Relaxed structures: In6P2As3Sb

In In6P2As3Sb, one Sb atom in 4 was replaced by Se, Sn or Te. All runs used one cell of 48 atoms, in which the atoms and the lattice relaxed.

In6P2As3Sb (P-4m2), relaxed in HISS:
{"group": "P-4m2", "cell": {"a": 4.291, "c": 18.204}, "sites": [["As", "1c", 0.5, 0.5, 0.5], ["As", "2f", 0.5, 0.5, 0.1783], ["In", "2g", 0, 0.5, 0.2615], ["In", "2g", 0, 0.5, 0.5829], ["In", "2g", 0, 0.5, 0.9049], ["P", "2e", 0, 0, 0.3393], ["Sb", "1a", 0, 0, 0]]}

In6P2As3Sb (P-4m2), relaxed in HSE06:
{"group": "P-4m2", "cell": {"a": 4.322, "c": 18.326}, "sites": [["As", "1c", 0.5, 0.5, 0.5], ["As", "2f", 0.5, 0.5, 0.1784], ["In", "2g", 0, 0.5, 0.2616], ["In", "2g", 0, 0.5, 0.5829], ["In", "2g", 0, 0.5, 0.9049], ["P", "2e", 0, 0, 0.3393], ["Sb", "1a", 0, 0, 0]]}

Se substituting for Sb in In6P2As3Sb (P-4m2), 1 in 4, relaxed in r2SCAN:
{"group": "I-4m2", "cell": {"a": 8.642, "c": 36.717}, "sites": [["As", "8h", 0.25, 0.25, 0.25], ["As", "16j", 0.2475, 0.2494, 0.0889], ["In", "8i", 0, 0.2476, 0.9527], ["In", "8i", 0, 0.2488, 0.2915], ["In", "8i", 0, 0.2489, 0.4522], ["In", "8i", 0, 0.25, 0.1314], ["In", "8i", 0, 0.2505, 0.7913], ["In", "8i", 0, 0.2517, 0.6304], ["P", "4e", 0, 0, 0.1699], ["P", "4e", 0, 0, 0.3311], ["P", "4f", 0, 0.5, 0.1699], ["P", "4f", 0, 0.5, 0.6695], ["Sb", "2b", 0, 0, 0.5], ["Sb", "4f", 0, 0.5, 0.0005], ["Se", "2a", 0, 0, 0]]}

Se substituting for Sb in In6P2As3Sb (P-4m2), 1 in 4, relaxed in PBEsol:
{"group": "I-4m2", "cell": {"a": 8.607, "c": 36.525}, "sites": [["As", "8h", 0.2498, 0.2502, 0.25], ["As", "16j", 0.2474, 0.2492, 0.0889], ["In", "8i", 0, 0.2479, 0.9528], ["In", "8i", 0, 0.2485, 0.4521], ["In", "8i", 0, 0.2486, 0.2916], ["In", "8i", 0, 0.2499, 0.1315], ["In", "8i", 0, 0.2505, 0.7914], ["In", "8i", 0, 0.2522, 0.6303], ["P", "4e", 0, 0, 0.17], ["P", "4e", 0, 0, 0.3313], ["P", "4f", 0, 0.5, 0.1699], ["P", "4f", 0, 0.5, 0.6696], ["Sb", "2b", 0, 0, 0.5], ["Sb", "4f", 0, 0.5, 0.0007], ["Se", "2a", 0, 0, 0]]}

Se substituting for Sb in In6P2As3Sb (P-4m2), 1 in 4, relaxed in HSE06:
{"group": "I-4m2", "cell": {"a": 8.632, "c": 36.76}, "sites": [["As", "8h", 0.25, 0.25, 0.25], ["As", "16j", 0.2476, 0.2495, 0.0888], ["In", "8i", 0, 0.248, 0.9527], ["In", "8i", 0, 0.2488, 0.4523], ["In", "8i", 0, 0.2489, 0.2916], ["In", "8i", 0, 0.25, 0.1313], ["In", "8i", 0, 0.2505, 0.7914], ["In", "8i", 0, 0.2517, 0.6303], ["P", "4e", 0, 0, 0.1698], ["P", "4e", 0, 0, 0.3312], ["P", "4f", 0, 0.5, 0.1698], ["P", "4f", 0, 0.5, 0.6694], ["Sb", "2b", 0, 0, 0.5], ["Sb", "4f", 0, 0.5, 0.0005], ["Se", "2a", 0, 0, 0]]}

Sn substituting for Sb in In6P2As3Sb (P-4m2), 1 in 4, spin-polarized, relaxed in r2SCAN:
{"group": "I-4m2", "cell": {"a": 8.615, "c": 36.994}, "sites": [["As", "8h", 0.2498, 0.2502, 0.75], ["As", "16j", 0.2486, 0.2489, 0.4102], ["In", "8i", 0, 0.2458, 0.951], ["In", "8i", 0, 0.2488, 0.6316], ["In", "8i", 0, 0.2498, 0.7914], ["In", "8i", 0, 0.2501, 0.4523], ["In", "8i", 0, 0.2503, 0.2911], ["In", "8i", 0, 0.2508, 0.1311], ["P", "4e", 0, 0, 0.1697], ["P", "4e", 0, 0, 0.3295], ["P", "4f", 0, 0.5, 0.1701], ["P", "4f", 0, 0.5, 0.6699], ["Sb", "2b", 0, 0, 0.5], ["Sb", "4f", 0, 0.5, 0.5004], ["Sn", "2a", 0, 0, 0]]}

Sn substituting for Sb in In6P2As3Sb (P-4m2), 1 in 4, spin-polarized, relaxed in PBEsol:
{"group": "I-4m2", "cell": {"a": 8.578, "c": 36.816}, "sites": [["As", "8h", 0.2498, 0.2502, 0.75], ["As", "16j", 0.2486, 0.2488, 0.4102], ["In", "8i", 0, 0.2458, 0.951], ["In", "8i", 0, 0.2487, 0.6317], ["In", "8i", 0, 0.2498, 0.7914], ["In", "8i", 0, 0.2503, 0.4524], ["In", "8i", 0, 0.2503, 0.2912], ["In", "8i", 0, 0.2508, 0.1311], ["P", "4e", 0, 0, 0.1697], ["P", "4e", 0, 0, 0.3295], ["P", "4f", 0, 0.5, 0.1701], ["P", "4f", 0, 0.5, 0.6699], ["Sb", "2b", 0, 0, 0.5], ["Sb", "4f", 0, 0.5, 0.5004], ["Sn", "2a", 0, 0, 0]]}

Te substituting for Sb in In6P2As3Sb (P-4m2), 1 in 4, relaxed in r2SCAN:
{"group": "I-4m2", "cell": {"a": 8.67, "c": 36.793}, "sites": [["As", "8h", 0.2499, 0.2501, 0.75], ["As", "16j", 0.2481, 0.2513, 0.4103], ["In", "8i", 0, 0.2481, 0.4522], ["In", "8i", 0, 0.2497, 0.2912], ["In", "8i", 0, 0.2498, 0.1318], ["In", "8i", 0, 0.2501, 0.6313], ["In", "8i", 0, 0.2504, 0.7912], ["In", "8i", 0, 0.2593, 0.9503], ["P", "4e", 0, 0, 0.1701], ["P", "4e", 0, 0, 0.3302], ["P", "4f", 0, 0.5, 0.1701], ["P", "4f", 0, 0.5, 0.6698], ["Sb", "2b", 0, 0, 0.5], ["Sb", "4f", 0, 0.5, 0.0007], ["Te", "2a", 0, 0, 0]]}

Te substituting for Sb in In6P2As3Sb (P-4m2), 1 in 4, relaxed in PBEsol:
{"group": "I-4m2", "cell": {"a": 8.633, "c": 36.607}, "sites": [["As", "8h", 0.2499, 0.2501, 0.75], ["As", "16j", 0.2481, 0.2514, 0.4102], ["In", "8i", 0, 0.248, 0.4522], ["In", "8i", 0, 0.2496, 0.2913], ["In", "8i", 0, 0.2497, 0.1319], ["In", "8i", 0, 0.2503, 0.6313], ["In", "8i", 0, 0.2505, 0.7913], ["In", "8i", 0, 0.259, 0.9504], ["P", "4e", 0, 0, 0.1702], ["P", "4e", 0, 0, 0.3303], ["P", "4f", 0, 0.5, 0.1701], ["P", "4f", 0, 0.5, 0.6698], ["Sb", "2b", 0, 0, 0.5], ["Sb", "4f", 0, 0.5, 0.0007], ["Te", "2a", 0, 0, 0]]}

Te substituting for Sb in In6P2As3Sb (P-4m2), 1 in 4, relaxed in HSE06:
{"group": "I-4m2", "cell": {"a": 8.659, "c": 36.88}, "sites": [["As", "8h", 0.2499, 0.2501, 0.75], ["As", "16j", 0.2479, 0.2512, 0.4104], ["In", "8i", 0, 0.2484, 0.4523], ["In", "8i", 0, 0.2496, 0.2912], ["In", "8i", 0, 0.2497, 0.6313], ["In", "8i", 0, 0.25, 0.1317], ["In", "8i", 0, 0.2505, 0.7913], ["In", "8i", 0, 0.2585, 0.9504], ["P", "4e", 0, 0, 0.17], ["P", "4e", 0, 0, 0.3302], ["P", "4f", 0, 0.5, 0.1701], ["P", "4f", 0, 0.5, 0.6697], ["Sb", "2b", 0, 0, 0.5], ["Sb", "4f", 0, 0.5, 0.0005], ["Te", "2a", 0, 0, 0]]}
